Orthorhombic ZrVSi2 from first principles

ZrVSi2 was built from TiVSi2 (Pmm2; itself made from TiSi by substitution) by replacing Ti by Zr.

Method
The geometry is from PBE (VASP, 500 eV cutoff) under symmetry constraints. Values from the machine-learned potential PET-OMat-S follow a separate relaxation.

Computing times, on virtual CPUs of a shared server
Method | k-points | One run
PBE (VASP) | 14×14×5 | 1.8 min on 1 CPU
PET-OMat-S | n/a | under 1 s on 1 CPU
One run is the wall time to compute the 4-atom cell from scratch, at fixed geometry with those k-points, plus any analysis of its bands, orbitals and charges, which differs between methods.

A machine-learned potential finds that this structure, once disturbed, distorts and gains at least 240 meV per atom. The density of states is a broadened average over interpolated bands, and can be 20% or more from the value at the Fermi level itself. The Fermi velocity is from interpolated bands, which at times puts it 10 to 20% too low.

Properties
Property | PBE | PET-OMat-S
Formation energy (eV/atom) | −0.357 | −0.346
Volume per atom (Å³) | 15.46 | 15.62
Density of states at E_F (states/eV per atom) | 0.53 | n/a
Highest phonon at Γ (cm⁻¹) | 365 | 371
Mean Fermi velocity (10⁵ m/s) | 3.9 | n/a

It has no band gap in PBE, and the states at the Fermi level are mainly V d and Zr d.

Stability
At 0 K, PBE finds no imaginary vibration at the zone centre, though PET-OMat-S finds it unstable, with imaginary vibration at the zone centre (down to 42i cm⁻¹).

Structure
The crystal is orthorhombic (Cmmm). Its primitive cell in POSCAR format:
ZrVSi2
1.0
1.8298 0 -2.2545
1.8298 0 2.2545
0 -7.4977 0
Si Zr V
2 1 1
Direct
0.4492 0.5508 0.2746
0.4492 0.5508 0.7254
0.9492 0.0508 0
0.9492 0.0508 0.5